Computed properties of CuInSb (P3m1)

This crystal was modelled from AuInSb (P3m1) by replacing Au by Cu.

Method
Structure relaxed by r2SCAN in our DFT code. Relaxed separately: PBEsol (our DFT code).

Computing times, on virtual CPUs of a shared Intel Xeon server
Method | k-points | One run
r2SCAN (our DFT code) | 10×10×8 | 76 s on 1 CPU
r2SCAN (VASP) | 10×10×8 | not given
PBEsol (our DFT code) | 10×10×8 | 54 s on 1 CPU
MS2 (GPAW) | 10×10×8 | not given
OFR2 (VASP) | 10×10×8 | not given
HSE06 (our DFT code) | 8×8×7 | 2.2 min on 2 CPUs
HSEsol+SOC (our DFT code) | 8×8×7 | 4.6 min on 8 CPUs
One run is the wall time to compute the 3-atom cell from scratch, at fixed geometry with those k-points, plus any analysis of its bands, orbitals and charges, which differs between methods.

The plasma energy is the unscreened one, from the bands' slopes on the Fermi surface, which was sampled on a fine grid of its own, and not on the k-mesh. It is not the plasmon's energy, which is shifted by transitions between bands. Among metals that have been measured, Drude fits to optical data mostly come within 10% of such values for simple and noble metals. They are up to about 40% lower for transition metals and their compounds, and lower still for strongly correlated ones. The mean over directions is a root mean square. The product ρλ of resistivity and mean free path follows from the Fermi surface alone, which was sampled on a fine grid of its own, and not on the k-mesh. It assumes one mean free path λ for all electrons, and gives neither ρ nor λ by itself. The smaller it is, the less resistivity a thin film's or wire's surfaces add. As a guide to real films it is rough: among metals that have been measured, fits to resistivity against thickness match it for some, and are larger for most, at times tenfold. The mean over directions is a harmonic one.

Structure
data_CuInSb
_symmetry_space_group_name_H-M 'P3m1'
_symmetry_Int_Tables_number 156
_cell_length_a 4.214
_cell_length_b 4.214
_cell_length_c 4.414
_cell_angle_alpha 90
_cell_angle_beta 90
_cell_angle_gamma 120
loop_
_atom_site_label
_atom_site_fract_x
_atom_site_fract_y
_atom_site_fract_z
In1 0.3333 0.6667 0.2892
Sb1 0.6667 0.3333 0.7744
Cu1 0 0 0.9824

Stability
At 0 K, PBEsol finds an imaginary vibration in a supercell of 288 atoms, which may only come from too few k-points. In r2SCAN it is unstable against its elements.

Properties
Property | Method and value
Formation energy (eV/atom) | r2SCAN gives 0.086, PBEsol gives 0.099
Volume per atom (Å³) | r2SCAN gives 22.62, PBEsol gives 21.89
Drude plasma energy (mean over directions), in eV | r2SCAN gives 7.59, PBEsol gives 7.81
Resistivity times mean free path, ρλ (mean over directions), in 10⁻¹⁶ Ω m² | r2SCAN gives 9.71, PBEsol gives 9.30

It has no band gap in r2SCAN. It has none in HSE06 or HSEsol+SOC either.